Relaxed structures: BeZn2Te3

Films of BeZn2Te3 with (100) faces were cut to different thicknesses. Each has the bulk's composition, and bare surfaces. Indices refer to the conventional cell of the ordered crystal (Imm2). On the cubic axes of the simpler crystal in which Be and Zn aren't told apart, (100) is of the type {110}. The in-plane lattice was held at the bulk's, and all atoms relaxed.

BeZn2Te3 (Imm2), relaxed in HSE06:
{"group": "Imm2", "cell": {"a": 4.214, "b": 12.647, "c": 5.994}, "sites": [["Be", "2a", 0, 0, 0.4988], ["Te", "2b", 0, 0.5, 0.2222], ["Te", "4d", 0, 0.1579, 0.2651], ["Zn", "4d", 0, 0.3363, 0.4995]]}

The (100) surface of BeZn2Te3 (Imm2), 4.2 Å film, relaxed in HSE06:
12
Lattice="12.6476 0 0 0 5.9939 0 0 0 15.0876" pbc="T T F"
Te 4.35 1.186 6.29
Te 8.297 1.186 6.29
Te 0 1.452 6.324
Zn 2.113 0.228 7.225
Be 6.324 0.215 7.213
Zn 10.534 0.228 7.225
Be 0 3.212 7.875
Zn 4.21 3.225 7.863
Zn 8.437 3.225 7.863
Te 1.974 4.183 8.797
Te 10.674 4.183 8.797
Te 6.324 4.449 8.764

The (100) surface of BeZn2Te3 (Imm2), 4.2 Å film, relaxed in PBEsol:
12
Lattice="12.5169 0 0 0 5.9253 0 0 0 15.0876" pbc="T T F"
Te 4.296 1.177 6.282
Te 8.22 1.177 6.282
Te 0 1.419 6.317
Zn 2.094 0.228 7.238
Be 6.258 0.214 7.222
Zn 10.423 0.228 7.238
Zn 4.164 3.191 7.85
Zn 8.353 3.191 7.85
Be 0 3.177 7.865
Te 1.962 4.14 8.806
Te 10.555 4.14 8.806
Te 6.258 4.382 8.77

The (100) surface of BeZn2Te3 (Imm2), 4.2 Å film, relaxed in r2SCAN:
12
Lattice="12.6253 0 0 0 5.9763 0 0 0 15.0876" pbc="T T F"
Te 4.329 1.188 6.288
Te 8.296 1.188 6.288
Te 0 1.431 6.331
Zn 2.112 0.23 7.234
Be 6.313 0.216 7.209
Zn 10.513 0.23 7.234
Be 0 3.204 7.878
Zn 4.2 3.218 7.854
Zn 8.425 3.218 7.854
Te 1.984 4.176 8.8
Te 10.642 4.176 8.8
Te 6.313 4.419 8.757

The (100) surface of BeZn2Te3 (Imm2), 6.3 Å film, relaxed in HSE06:
18
Lattice="12.6476 0 0 0 5.9939 0 0 0 17.1753" pbc="T T F"
Te 4.37 1.392 6.289
Te 8.278 1.392 6.289
Te 0 1.622 6.422
Zn 2.136 0.237 6.916
Zn 10.512 0.237 6.916
Be 6.324 0.248 6.974
Be 0 2.796 8.588
Zn 4.262 2.751 8.588
Zn 8.386 2.751 8.588
Te 2.023 4.217 8.588
Te 10.625 4.217 8.588
Te 6.324 4.482 8.588
Be 6.324 0.248 10.201
Zn 2.136 0.237 10.259
Zn 10.512 0.237 10.259
Te 0 1.622 10.753
Te 4.37 1.392 10.887
Te 8.278 1.392 10.887

The (100) surface of BeZn2Te3 (Imm2), 6.3 Å film, relaxed in PBEsol:
18
Lattice="12.5169 0 0 0 5.9253 0 0 0 17.1753" pbc="T T F"
Te 4.316 1.39 6.297
Te 8.201 1.39 6.297
Te 0 1.604 6.424
Zn 2.114 0.249 6.967
Be 6.258 0.247 7.002
Zn 10.402 0.249 6.967
Zn 4.218 2.696 8.588
Zn 8.299 2.696 8.588
Be 0 2.751 8.588
Te 2.012 4.156 8.588
Te 10.504 4.156 8.588
Te 6.258 4.399 8.588
Zn 2.114 0.249 10.209
Be 6.258 0.247 10.173
Zn 10.402 0.249 10.209
Te 0 1.604 10.752
Te 4.316 1.39 10.879
Te 8.201 1.39 10.879

The (100) surface of BeZn2Te3 (Imm2), 6.3 Å film, relaxed in r2SCAN:
18
Lattice="12.6253 0 0 0 5.9763 0 0 0 17.1753" pbc="T T F"
Te 4.349 1.394 6.292
Te 8.277 1.394 6.292
Te 0 1.602 6.414
Zn 2.131 0.245 6.941
Zn 10.494 0.245 6.941
Be 6.313 0.246 6.972
Zn 4.253 2.738 8.588
Zn 8.372 2.738 8.588
Be 0 2.782 8.588
Te 2.031 4.206 8.588
Te 10.594 4.206 8.588
Te 6.313 4.454 8.588
Zn 2.131 0.245 10.234
Be 6.313 0.246 10.203
Zn 10.494 0.245 10.234
Te 0 1.602 10.761
Te 4.349 1.394 10.883
Te 8.277 1.394 10.883

The (100) surface of BeZn2Te3 (Imm2), 8.4 Å film, relaxed in HSE06:
24
Lattice="12.6476 0 0 0 5.9939 0 0 0 19.2629" pbc="T T F"
Te 4.38 1.379 6.247
Te 8.268 1.379 6.247
Te 0 1.661 6.382
Zn 2.13 0.308 6.976
Be 6.324 0.278 7.049
Zn 10.517 0.308 6.976
Zn 4.253 2.84 8.444
Zn 8.394 2.84 8.444
Be 0 2.882 8.481
Te 2.012 4.284 8.609
Te 10.636 4.284 8.609
Te 6.324 4.53 8.678
Te 0 1.533 10.585
Te 4.312 1.287 10.654
Te 8.336 1.287 10.654
Zn 2.071 5.837 10.819
Zn 10.577 5.837 10.819
Be 6.324 5.879 10.782
Be 0 3.275 12.214
Zn 4.193 3.305 12.287
Zn 8.454 3.305 12.287
Te 6.324 4.657 12.881
Te 1.944 4.376 13.016
Te 10.704 4.376 13.016

The (100) surface of BeZn2Te3 (Imm2), 8.4 Å film, relaxed in PBEsol:
24
Lattice="12.5169 0 0 0 5.9253 0 0 0 19.2629" pbc="T T F"
Te 4.327 1.382 6.267
Te 8.19 1.382 6.267
Te 0 1.639 6.385
Zn 2.11 0.32 7.025
Zn 10.407 0.32 7.025
Be 6.258 0.283 7.085
Be 0 2.835 8.487
Zn 4.208 2.793 8.464
Zn 8.309 2.793 8.464
Te 1.999 4.23 8.62
Te 10.518 4.23 8.62
Te 6.258 4.456 8.692
Te 4.259 1.267 10.643
Te 8.258 1.267 10.643
Te 0 1.493 10.571
Zn 2.051 5.756 10.799
Be 6.258 5.798 10.776
Zn 10.466 5.756 10.799
Be 0 3.245 12.178
Zn 4.148 3.283 12.238
Zn 8.369 3.283 12.238
Te 6.258 4.602 12.878
Te 1.931 4.345 12.996
Te 10.585 4.345 12.996

The (100) surface of BeZn2Te3 (Imm2), 8.4 Å film, relaxed in r2SCAN:
24
Lattice="12.6253 0 0 0 5.9763 0 0 0 19.2629" pbc="T T F"
Te 4.358 1.386 6.253
Te 8.268 1.386 6.253
Te 0 1.639 6.375
Zn 2.127 0.316 6.996
Be 6.313 0.279 7.045
Zn 10.498 0.316 6.996
Zn 4.243 2.827 8.451
Zn 8.382 2.827 8.451
Be 0 2.868 8.48
Te 2.019 4.276 8.61
Te 10.606 4.276 8.61
Te 6.313 4.499 8.669
Te 0 1.511 10.594
Te 4.294 1.288 10.653
Te 8.332 1.288 10.653
Zn 2.07 5.815 10.812
Zn 10.555 5.815 10.812
Be 6.313 5.857 10.783
Be 0 3.267 12.218
Zn 4.186 3.304 12.267
Zn 8.439 3.304 12.267
Te 6.313 4.628 12.888
Te 1.955 4.374 13.01
Te 10.67 4.374 13.01

The (100) surface of BeZn2Te3 (Imm2), 10.4 Å film, relaxed in HSE06:
30
Lattice="12.6476 0 0 0 5.9939 0 0 0 21.3506" pbc="T T F"
Te 4.377 1.418 6.247
Te 8.27 1.418 6.247
Te 0 1.69 6.427
Zn 2.135 0.325 6.948
Zn 10.513 0.325 6.948
Be 6.324 0.311 7.019
Zn 4.262 2.863 8.466
Zn 8.386 2.863 8.466
Be 0 2.889 8.551
Te 2.014 4.289 8.559
Te 10.634 4.289 8.559
Te 6.324 4.554 8.631
Te 4.332 1.346 10.675
Te 8.316 1.346 10.675
Te 0 1.566 10.675
Zn 2.095 5.889 10.675
Be 6.324 5.918 10.675
Zn 10.552 5.889 10.675
Te 6.324 4.554 12.72
Be 0 2.889 12.8
Te 2.014 4.289 12.792
Te 10.634 4.289 12.792
Zn 4.262 2.863 12.885
Zn 8.386 2.863 12.885
Be 6.324 0.311 14.331
Zn 2.135 0.325 14.403
Zn 10.513 0.325 14.403
Te 0 1.69 14.924
Te 4.377 1.418 15.104
Te 8.27 1.418 15.104

The (100) surface of BeZn2Te3 (Imm2), 10.4 Å film, relaxed in PBEsol:
30
Lattice="12.5169 0 0 0 5.9253 0 0 0 21.3506" pbc="T T F"
Te 4.323 1.421 6.276
Te 8.194 1.421 6.276
Te 0 1.674 6.446
Zn 2.114 0.339 7.011
Zn 10.403 0.339 7.011
Be 6.258 0.318 7.062
Zn 4.215 2.817 8.491
Zn 8.302 2.817 8.491
Be 0 2.846 8.572
Te 2.002 4.237 8.583
Te 10.515 4.237 8.583
Te 6.258 4.479 8.647
Te 4.281 1.328 10.675
Te 8.236 1.328 10.675
Te 0 1.532 10.675
Zn 2.076 5.817 10.675
Be 6.258 5.835 10.675
Zn 10.441 5.817 10.675
Te 6.258 4.479 12.704
Be 0 2.846 12.778
Te 2.002 4.237 12.768
Te 10.515 4.237 12.768
Zn 4.215 2.817 12.859
Zn 8.302 2.817 12.859
Zn 2.114 0.339 14.34
Be 6.258 0.318 14.288
Zn 10.403 0.339 14.34
Te 0 1.674 14.904
Te 4.323 1.421 15.075
Te 8.194 1.421 15.075

The (100) surface of BeZn2Te3 (Imm2), 10.4 Å film, relaxed in r2SCAN:
30
Lattice="12.6253 0 0 0 5.9763 0 0 0 21.3506" pbc="T T F"
Te 4.355 1.424 6.255
Te 8.27 1.424 6.255
Te 0 1.67 6.416
Zn 2.13 0.334 6.971
Be 6.313 0.313 7.018
Zn 10.495 0.334 6.971
Be 0 2.877 8.547
Zn 4.25 2.851 8.473
Zn 8.375 2.851 8.473
Te 2.021 4.282 8.563
Te 10.604 4.282 8.563
Te 6.313 4.523 8.624
Te 4.313 1.346 10.675
Te 8.312 1.346 10.675
Te 0 1.543 10.675
Zn 2.093 5.87 10.675
Be 6.313 5.894 10.675
Zn 10.532 5.87 10.675
Te 6.313 4.523 12.726
Be 0 2.877 12.804
Te 2.021 4.282 12.787
Te 10.604 4.282 12.787
Zn 4.25 2.851 12.877
Zn 8.375 2.851 12.877
Be 6.313 0.313 14.333
Zn 2.13 0.334 14.38
Zn 10.495 0.334 14.38
Te 0 1.67 14.935
Te 4.355 1.424 15.095
Te 8.27 1.424 15.095
